Relaxed structures: SrS

In SrS, every Sr atom was replaced by Ca or Ba. Each began in the structure of SrS, and the atoms and the lattice relaxed within its symmetry.

SrS (R3m), relaxed in r2SCAN (VASP):
{"group": "R3m", "cell": {"a": 4.19, "c": 21.961}, "sites": [["S", "3a", 0, 0, 0.4166], ["S", "3a", 0, 0, 0.5857], ["Sr", "3a", 0, 0, 0], ["Sr", "3a", 0, 0, 0.1693]]}

SrS (R3m), relaxed in PBEsol (VASP):
{"group": "R3m", "cell": {"a": 4.14, "c": 21.709}, "sites": [["S", "3a", 0, 0, 0.4167], ["S", "3a", 0, 0, 0.5856], ["Sr", "3a", 0, 0, 0.1693], ["Sr", "3a", 0, 0, 0]]}

SrS (R3m), relaxed in MS1 (VASP):
{"group": "R3m", "cell": {"a": 4.213, "c": 22.056}, "sites": [["S", "3a", 0, 0, 0.4166], ["S", "3a", 0, 0, 0.5857], ["Sr", "3a", 0, 0, 0], ["Sr", "3a", 0, 0, 0.1694]]}

CaS (R3m), relaxed in r2SCAN (VASP):
{"group": "R3m", "cell": {"a": 3.959, "c": 20.745}, "sites": [["Ca", "3a", 0, 0, 0.1694], ["Ca", "3a", 0, 0, 0], ["S", "3a", 0, 0, 0.4162], ["S", "3a", 0, 0, 0.5861]]}

CaS (R3m), relaxed in PBEsol (VASP):
{"group": "R3m", "cell": {"a": 3.913, "c": 20.517}, "sites": [["Ca", "3a", 0, 0, 0.1694], ["Ca", "3a", 0, 0, 0.9999], ["S", "3a", 0, 0, 0.4164], ["S", "3a", 0, 0, 0.586]]}

CaS (R3m), relaxed in MS1 (VASP):
{"group": "R3m", "cell": {"a": 3.988, "c": 20.863}, "sites": [["Ca", "3a", 0, 0, 0], ["Ca", "3a", 0, 0, 0.8306], ["S", "3a", 0, 0, 0.4139], ["S", "3a", 0, 0, 0.5837]]}

BaS (R3m), relaxed in r2SCAN (VASP):
{"group": "R3m", "cell": {"a": 4.432, "c": 23.234}, "sites": [["Ba", "3a", 0, 0, 0.0003], ["Ba", "3a", 0, 0, 0.169], ["S", "3a", 0, 0, 0.4171], ["S", "3a", 0, 0, 0.5853]]}

BaS (R3m), relaxed in PBEsol (VASP):
{"group": "R3m", "cell": {"a": 4.368, "c": 22.889}, "sites": [["Ba", "3a", 0, 0, 0.0003], ["Ba", "3a", 0, 0, 0.1689], ["S", "3a", 0, 0, 0.4172], ["S", "3a", 0, 0, 0.5852]]}

BaS (R3m), relaxed in MS1 (VASP):
{"group": "R3m", "cell": {"a": 4.448, "c": 23.292}, "sites": [["Ba", "3a", 0, 0, 0.8309], ["Ba", "3a", 0, 0, 0.9997], ["S", "3a", 0, 0, 0.4147], ["S", "3a", 0, 0, 0.5829]]}

BaS (R3m), held on the lattice of SrS, relaxed in r2SCAN (VASP):
{"group": "R3m", "cell": {"a": 4.19, "c": 21.962}, "sites": [["Ba", "3a", 0, 0, 0.0007], ["Ba", "3a", 0, 0, 0.1684], ["S", "3a", 0, 0, 0.4174], ["S", "3a", 0, 0, 0.5852]]}

BaS (R3m), held on the lattice of SrS, relaxed in PBEsol (VASP):
{"group": "R3m", "cell": {"a": 4.14, "c": 21.709}, "sites": [["Ba", "3a", 0, 0, 0.0008], ["Ba", "3a", 0, 0, 0.1683], ["S", "3a", 0, 0, 0.4175], ["S", "3a", 0, 0, 0.5851]]}

BaS (R3m), held on the lattice of SrS, relaxed in MS1 (VASP):
{"group": "R3m", "cell": {"a": 4.213, "c": 22.056}, "sites": [["Ba", "3a", 0, 0, 0.0006], ["Ba", "3a", 0, 0, 0.1685], ["S", "3a", 0, 0, 0.4174], ["S", "3a", 0, 0, 0.5851]]}
